Relaxed structures: YIn2Cu3O6

A uniaxial stress strained YIn2Cu3O6 along [001]. Positive strain is tensile. Indices refer to the conventional cell of the ordered crystal (C2/m). The atoms and the rest of the lattice relaxed, so that the only stress is the imposed one.

YIn2Cu3O6 (C2/m), -1.2% uniaxial strain along [001], relaxed in PBEsol (VASP):
{"group": "C2/m", "cell": {"a": 5.859, "b": 10.161, "c": 5.991, "beta": 107.65}, "sites": [["Cu", "2a", 0, 0, 0], ["Cu", "4g", 0, 0.3262, 0], ["In", "4h", 0, 0.1666, 0.5], ["O", "4i", 0.1004, 0, 0.3174], ["O", "8j", 0.1141, 0.3283, 0.317], ["Y", "2d", 0, 0.5, 0.5]]}

YIn2Cu3O6 (C2/m), +1.2% uniaxial strain along [001], relaxed in PBEsol (VASP):
{"group": "C2/m", "cell": {"a": 5.847, "b": 10.099, "c": 6.137, "beta": 109.95}, "sites": [["Cu", "2a", 0, 0, 0], ["Cu", "4g", 0, 0.3244, 0], ["In", "4h", 0, 0.1665, 0.5], ["O", "4i", 0.0915, 0, 0.3153], ["O", "8j", 0.1058, 0.3284, 0.3156], ["Y", "2d", 0, 0.5, 0.5]]}

YIn2Cu3O6 (C2/m), +2.4% uniaxial strain along [001], relaxed in PBEsol (VASP):
{"group": "C2/m", "cell": {"a": 5.841, "b": 10.067, "c": 6.21, "beta": 111.04}, "sites": [["Cu", "2a", 0, 0, 0], ["Cu", "4g", 0, 0.3236, 0], ["In", "4h", 0, 0.1665, 0.5], ["O", "4i", 0.0872, 0, 0.314], ["O", "8j", 0.1017, 0.3284, 0.3145], ["Y", "2d", 0, 0.5, 0.5]]}

YIn2Cu3O6 (C2/m), +2.4% uniaxial strain along [001], other dimensions held, relaxed in PBEsol (VASP):
{"group": "C2/m", "cell": {"a": 5.867, "b": 10.132, "c": 6.209, "beta": 109.23}, "sites": [["Cu", "2a", 0, 0, 0], ["Cu", "4g", 0, 0.3238, 0], ["In", "4h", 0, 0.1666, 0.5], ["O", "4i", 0.0934, 0, 0.3143], ["O", "8j", 0.1067, 0.3284, 0.3142], ["Y", "2d", 0, 0.5, 0.5]]}
